Relaxed structures: TaNbN2

The amount of O in TaNbN2 was varied, by putting it in place of one N atom (next to 6 Ta) in cells of 48 and 12 atoms. In each cell the atoms and the lattice relaxed.

TaNbN2 (P-3m1), relaxed in LDA (Quantum ESPRESSO):
{"group": "P-3m1", "cell": {"a": 2.881, "c": 17.4}, "sites": [["N", "2d", "1/3", "2/3", 0.2488], ["N", "2d", "1/3", "2/3", 0.5833], ["N", "2d", "1/3", "2/3", 0.9166], ["Nb", "1b", 0, 0, 0.5], ["Nb", "2c", 0, 0, 0.3338], ["Ta", "1a", 0, 0, 0], ["Ta", "2c", 0, 0, 0.1672]]}

O substituting for N (next to 6 Ta) in TaNbN2 (P-3m1), 4.17% O, relaxed in r2SCAN (VASP):
{"group": "P3m1", "cell": {"a": 5.828, "c": 17.664}, "sites": [["N", "1a", 0, 0, 0.2499], ["N", "1a", 0, 0, 0.5821], ["N", "1c", "2/3", "1/3", 0.0852], ["N", "1c", "2/3", "1/3", 0.4168], ["N", "1c", "2/3", "1/3", 0.7495], ["N", "3d", 0.0002, 0.5001, 0.9164], ["N", "3d", 0.1667, 0.3333, 0.4168], ["N", "3d", 0.1668, 0.3335, 0.7513], ["N", "3d", 0.1668, 0.3336, 0.0837], ["N", "3d", 0.5, 0.0001, 0.5832], ["N", "3d", 0.5, 0.0001, 0.2486], ["Nb", "1b", "1/3", "2/3", 0.3341], ["Nb", "1b", "1/3", "2/3", 0.4999], ["Nb", "1b", "1/3", "2/3", 0.6657], ["Nb", "3d", 0.3286, 0.1643, 0.6654], ["Nb", "3d", 0.3348, 0.1674, 0.3342], ["Nb", "3d", 0.3349, 0.1674, 0.4998], ["O", "1a", 0, 0, 0.9165], ["Ta", "1b", "1/3", "2/3", 0.0004], ["Ta", "1b", "1/3", "2/3", 0.1676], ["Ta", "1b", "1/3", "2/3", 0.8323], ["Ta", "3d", 0.3288, 0.1644, 0.1679], ["Ta", "3d", 0.3424, 0.1712, 0.0015], ["Ta", "3d", 0.3429, 0.1715, 0.8312]]}

O substituting for N (next to 6 Ta) in TaNbN2 (P-3m1), 4.17% O, relaxed in PBEsol (VASP):
{"group": "P3m1", "cell": {"a": 5.791, "c": 17.553}, "sites": [["N", "1a", 0, 0, 0.2498], ["N", "1a", 0, 0, 0.5826], ["N", "1c", "2/3", "1/3", 0.084], ["N", "1c", "2/3", "1/3", 0.4168], ["N", "1c", "2/3", "1/3", 0.7501], ["N", "3d", 0, 0.5, 0.2494], ["N", "3d", 0.1667, 0.3333, 0.4168], ["N", "3d", 0.1668, 0.3335, 0.0838], ["N", "3d", 0.1668, 0.3336, 0.7505], ["N", "3d", 0.5, 0, 0.583], ["N", "3d", 0.5003, 0.0006, 0.9165], ["Nb", "1b", "1/3", "2/3", 0.3342], ["Nb", "1b", "1/3", "2/3", 0.4998], ["Nb", "1b", "1/3", "2/3", 0.6656], ["Nb", "3d", 0.3312, 0.1656, 0.6654], ["Nb", "3d", 0.3337, 0.1669, 0.3343], ["Nb", "3d", 0.3339, 0.167, 0.4998], ["O", "1a", 0, 0, 0.9166], ["Ta", "1b", "1/3", "2/3", 0.0004], ["Ta", "1b", "1/3", "2/3", 0.1677], ["Ta", "1b", "1/3", "2/3", 0.8322], ["Ta", "3d", 0.3316, 0.1658, 0.1679], ["Ta", "3d", 0.3393, 0.1697, 0.0014], ["Ta", "3d", 0.3396, 0.1698, 0.8312]]}

O substituting for N (next to 6 Ta) in TaNbN2 (P-3m1), 16.7% O, relaxed in r2SCAN (VASP):
12
Lattice="2.9004 0 0 -1.4502 2.5118 0 0 0 17.8608" pbc="T T T"
Ta 0 0 0.1
N 1.45 0.837 1.555
Ta 0 0 3.038
N 0 1.675 4.474
Nb 0 0 5.983
N 1.45 0.837 7.444
Nb 0 0 8.913
N 0 1.675 10.382
Nb 0 0 11.847
N 1.45 0.837 13.354
Ta 0 0 14.771
O 0 1.675 16.374

O substituting for N (next to 6 Ta) in TaNbN2 (P-3m1), 16.7% O, relaxed in PBEsol (VASP):
12
Lattice="2.885 0 0 -1.4425 2.4984 0 0 0 17.7161" pbc="T T T"
Ta 0 0 0.091
N 1.442 0.833 1.527
Ta 0 0 3.008
N 0 1.666 4.445
Nb 0 0 5.933
N 1.442 0.833 7.384
Nb 0 0 8.843
N 0 1.666 10.301
Nb 0 0 11.756
N 1.442 0.833 13.251
Ta 0 0 14.658
O 0 1.666 16.24

O substituting for N (next to 6 Ta) in TaNbN2 (P-3m1), 16.7% O, relaxed in LDA (Quantum ESPRESSO):
12
Lattice="2.867 0 0 -1.4335 2.4829 0 0 0 17.5864" pbc="T T T"
Ta 0 0 0.083
N 1.433 0.828 1.507
Ta 0 0 2.978
N 0 1.655 4.403
Nb 0 0 5.885
N 1.433 0.828 7.328
Nb 0 0 8.78
N 0 1.655 10.231
Nb 0 0 11.678
N 1.433 0.828 13.167
Ta 0 0 14.563
O 0 1.655 16.123
